Relaxed structures: Cs3CrO8

In Cs3CrO8, every Cr atom was replaced by Mo or W. Each began in the structure of Cs3CrO8, and the atoms and the lattice relaxed within its symmetry.

Cs3CrO8 (I-42m), spin-polarized, relaxed in r2SCAN (VASP):
{"group": "I-42m", "cell": {"a": 7.331, "c": 8.13}, "sites": [["Cr", "2b", 0, 0, 0.5], ["Cs", "2a", 0, 0, 0], ["Cs", "4d", 0, 0.5, 0.25], ["O", "8i", 0.1244, 0.1244, 0.331], ["O", "8i", 0.1892, 0.1892, 0.4878]]}

Cs3CrO8 (I-42m), spin-polarized, relaxed in revTPSS (VASP):
{"group": "I-42m", "cell": {"a": 7.352, "c": 8.191}, "sites": [["Cr", "2b", 0, 0, 0.5], ["Cs", "2a", 0, 0, 0], ["Cs", "4d", 0, 0.5, 0.25], ["O", "8i", 0.1236, 0.1236, 0.3311], ["O", "8i", 0.1888, 0.1888, 0.4884]]}

Cs3MoO8 (I-42m), spin-polarized, relaxed in PBEsol (VASP):
{"group": "I-42m", "cell": {"a": 7.355, "c": 8.194}, "sites": [["Cs", "2a", 0, 0, 0], ["Cs", "4d", 0, 0.5, 0.25], ["Mo", "2b", 0, 0, 0.5], ["O", "8i", 0.1282, 0.1282, 0.322], ["O", "8i", 0.1979, 0.1979, 0.4775]]}

Cs3WO8 (I-42m), unstable to distortion according to a learned potential, relaxed in PBEsol (VASP):
{"group": "I-42m", "cell": {"a": 7.284, "c": 8.402}, "sites": [["Cs", "2a", 0, 0, 0], ["Cs", "4d", 0, 0.5, 0.25], ["O", "8i", 0.1219, 0.1219, 0.3222], ["O", "8i", 0.1947, 0.1947, 0.4967], ["W", "2b", 0, 0, 0.5]]}

Cs3WO8 (I-42m), unstable to distortion according to a learned potential, relaxed in revTPSS (VASP):
{"group": "I-42m", "cell": {"a": 7.38, "c": 8.574}, "sites": [["Cs", "2a", 0, 0, 0], ["Cs", "4d", 0, 0.5, 0.25], ["O", "8i", 0.1211, 0.1211, 0.3248], ["O", "8i", 0.1934, 0.1934, 0.499], ["W", "2b", 0, 0, 0.5]]}
